Relaxed structures: NiGe

Films of NiGe were cut with (001), (010), (100) or (110) faces. Each has the bulk's composition, and bare surfaces. The in-plane lattice was held at the bulk's, and all atoms relaxed.

The (010) surface of NiGe (Pnma), 8.6 Å film, relaxed in PBEsol:
20
Lattice="5.7342 0 0 0 5.3162 0 0 0 19.8792" pbc="T T F"
Ge 2.447 0.964 6.509
Ge 0.42 3.622 6.509
Ni 4.641 0.062 6.668
Ni 3.96 2.72 6.668
Ge 5.256 1.655 8.233
Ni 1.763 2.62 8.203
Ge 3.345 4.314 8.233
Ni 1.104 5.278 8.203
Ni 4.647 0.049 9.94
Ge 2.358 1.022 9.94
Ni 3.954 2.707 9.94
Ge 0.509 3.68 9.94
Ge 5.256 1.655 11.646
Ge 3.345 4.314 11.646
Ni 1.763 2.62 11.676
Ni 1.104 5.278 11.676
Ni 4.641 0.062 13.211
Ni 3.96 2.72 13.211
Ge 2.447 0.964 13.37
Ge 0.42 3.622 13.37
